Relaxed structures: Mg3AuN

One point defect at a time was put into Mg3AuN: Au vacancy; Mg interstitial. The perfect cell has 40 atoms. Its lattice was held, and the atoms relaxed.

Mg3AuN (Pm-3m), relaxed in vdW-DF2 (VASP):
{"group": "Pm-3m", "cell": {"a": 4.313}, "sites": [["Au", "1a", 0, 0, 0], ["Mg", "3c", 0, 0.5, 0.5], ["N", "1b", 0.5, 0.5, 0.5]]}

A neutral Au vacancy in Mg3AuN (Pm-3m), 40-atom cell, relaxed in r2SCAN (our DFT code):
{"group": "Pm-3m", "cell": {"a": 8.457}, "sites": [["Au", "1b", 0.5, 0.5, 0.5], ["Au", "3c", 0, 0.5, 0.5], ["Au", "3d", 0, 0, 0.5], ["Mg", "12i", 0, 0.2574, 0.2574], ["Mg", "12j", 0.25, 0.25, 0.5], ["N", "8g", 0.2479, 0.2479, 0.2479]]}

A neutral Au vacancy in Mg3AuN (Pm-3m), 40-atom cell, relaxed in PBEsol (our DFT code):
{"group": "Pm-3m", "cell": {"a": 8.455}, "sites": [["Au", "1b", 0.5, 0.5, 0.5], ["Au", "3c", 0, 0.5, 0.5], ["Au", "3d", 0, 0, 0.5], ["Mg", "12i", 0, 0.2572, 0.2572], ["Mg", "12j", 0.2503, 0.2503, 0.5], ["N", "8g", 0.2479, 0.2479, 0.2479]]}

A neutral Au vacancy in Mg3AuN (Pm-3m), 40-atom cell, relaxed in vdW-DF2 (VASP):
{"group": "Pm-3m", "cell": {"a": 8.626}, "sites": [["Au", "1b", 0.5, 0.5, 0.5], ["Au", "3c", 0, 0.5, 0.5], ["Au", "3d", 0, 0, 0.5], ["Mg", "12i", 0, 0.2576, 0.2576], ["Mg", "12j", 0.2507, 0.2507, 0.5], ["N", "8g", 0.2471, 0.2471, 0.2471]]}

A neutral Mg interstitial in Mg3AuN (Pm-3m), 40-atom cell, relaxed in r2SCAN (our DFT code):
{"group": "Pmmm", "cell": {"a": 8.457, "b": 8.457, "c": 8.457}, "sites": [["Au", "4w", 0.2492, 0, 0.2582], ["Au", "4x", 0.2748, 0.5, 0.235], ["Mg", "1a", 0, 0, 0], ["Mg", "1b", 0.5, 0, 0], ["Mg", "1c", 0, 0, 0.5], ["Mg", "1d", 0.5, 0, 0.5], ["Mg", "1e", 0, 0.5, 0], ["Mg", "1f", 0.5, 0.5, 0], ["Mg", "1h", 0.5, 0.5, 0.5], ["Mg", "2r", 0, 0.5, 0.3598], ["Mg", "4u", 0, 0.214, 0.245], ["Mg", "4v", 0.5, 0.2449, 0.25], ["Mg", "4y", 0.251, 0.2484, 0], ["Mg", "4z", 0.2502, 0.2593, 0.5], ["N", "2m", 0, 0.2441, 0], ["N", "2n", 0, 0.2864, 0.5], ["N", "2o", 0.5, 0.2467, 0], ["N", "2p", 0.5, 0.249, 0.5]]}

A neutral Mg interstitial in Mg3AuN (Pm-3m), 40-atom cell, relaxed in PBEsol (our DFT code):
{"group": "Pmmm", "cell": {"a": 8.455, "b": 8.455, "c": 8.455}, "sites": [["Au", "4w", 0.25, 0, 0.2576], ["Au", "4x", 0.2758, 0.5, 0.2353], ["Mg", "1a", 0, 0, 0], ["Mg", "1b", 0.5, 0, 0], ["Mg", "1c", 0, 0, 0.5], ["Mg", "1d", 0.5, 0, 0.5], ["Mg", "1e", 0, 0.5, 0], ["Mg", "1f", 0.5, 0.5, 0], ["Mg", "1h", 0.5, 0.5, 0.5], ["Mg", "2r", 0, 0.5, 0.3588], ["Mg", "4u", 0, 0.2129, 0.2453], ["Mg", "4v", 0.5, 0.2446, 0.25], ["Mg", "4y", 0.2509, 0.2487, 0], ["Mg", "4z", 0.2501, 0.2593, 0.5], ["N", "2m", 0, 0.2451, 0], ["N", "2n", 0, 0.2847, 0.5], ["N", "2o", 0.5, 0.2467, 0], ["N", "2p", 0.5, 0.2494, 0.5]]}

A neutral Mg interstitial in Mg3AuN (Pm-3m), 40-atom cell, relaxed in vdW-DF2 (VASP):
{"group": "Pmmm", "cell": {"a": 8.626, "b": 8.626, "c": 8.626}, "sites": [["Au", "4w", 0.2493, 0, 0.2582], ["Au", "4x", 0.2749, 0.5, 0.2354], ["Mg", "1a", 0, 0, 0], ["Mg", "1b", 0.5, 0, 0], ["Mg", "1c", 0, 0, 0.5], ["Mg", "1d", 0.5, 0, 0.5], ["Mg", "1e", 0, 0.5, 0], ["Mg", "1f", 0.5, 0.5, 0], ["Mg", "1h", 0.5, 0.5, 0.5], ["Mg", "2r", 0, 0.5, 0.3588], ["Mg", "4u", 0, 0.2126, 0.2447], ["Mg", "4v", 0.5, 0.2444, 0.25], ["Mg", "4y", 0.2513, 0.2488, 0], ["Mg", "4z", 0.25, 0.2588, 0.5], ["N", "2m", 0, 0.2443, 0], ["N", "2n", 0, 0.2882, 0.5], ["N", "2o", 0.5, 0.2455, 0], ["N", "2p", 0.5, 0.2495, 0.5]]}
